Tetragonal Ti2WNbRu4 from first principles

This crystal was modelled from Ti2TaNbRu4 (P4/mmm; itself made from TiTaRu2 by substitution) by replacing Ta by W.

Method
We optimised the atoms and lattice with plane-wave r2SCAN, keeping the symmetry. For comparison we relaxed it with the hybrid HSE06, PBEsol and the hybrid HSEsol+SOC.

Computing times, on virtual CPUs of a shared Intel Xeon server
Method | k-points | One run
r2SCAN | 8×8×6 | 90 s on 1 CPU
PBEsol | 8×8×6 | 55 s on 1 CPU
r2SCAN+D3(BJ) | 8×8×6 | 1.8 min on 1 CPU
HSE06 | 7×7×5 | 57 s on 4 CPUs
HSEsol+SOC | 7×7×5 | 2.4 min on 16 CPUs
One run is the wall time to compute the 8-atom cell from scratch, at fixed geometry with those k-points, plus any analysis of its bands, orbitals and charges, which differs between methods.

HSE06 tends to make a metal's bands too wide and its moments too large, so a GGA is often nearer to measurement. HSEsol+SOC tends to make a metal's bands too wide and its moments too large, so a GGA is often nearer to measurement. HSEsol is HSE06's screened hybrid on PBEsol in place of PBE. The density of states is a broadened average over interpolated bands, and can be 20% or more from the value at the Fermi level itself.

Structure
The crystal is tetragonal, P4/mmm (No. 123), with a = 4.402 Å, c = 6.141 Å. Its sites are Ti 1b (0, 0, 1/2), 1c (1/2, 1/2, 0); Nb 1a (0, 0, 0); Ru 4i (0, 1/2, 0.252); W 1d (1/2, 1/2, 1/2).

Properties
Property | Method and value
Formation energy (eV/atom) | r2SCAN gives −0.373, HSE06 gives −0.463, PBEsol gives −0.318
Volume per atom (Å³) | r2SCAN gives 14.87, HSE06 gives 14.66, PBEsol gives 14.63, HSEsol+SOC gives 14.40
Density of states at E_F (states/eV per atom) | r2SCAN gives 1.31, HSE06 gives 0.87, PBEsol gives 1.33, HSEsol+SOC gives 0.82
Highest phonon at Γ (cm⁻¹) | PBEsol gives 250

It has no band gap in r2SCAN, and the states at the Fermi level are mainly Ru d and Ti d. It has none in HSE06 or HSEsol+SOC either.

Stability
At 0 K, PBEsol finds it unstable against strain.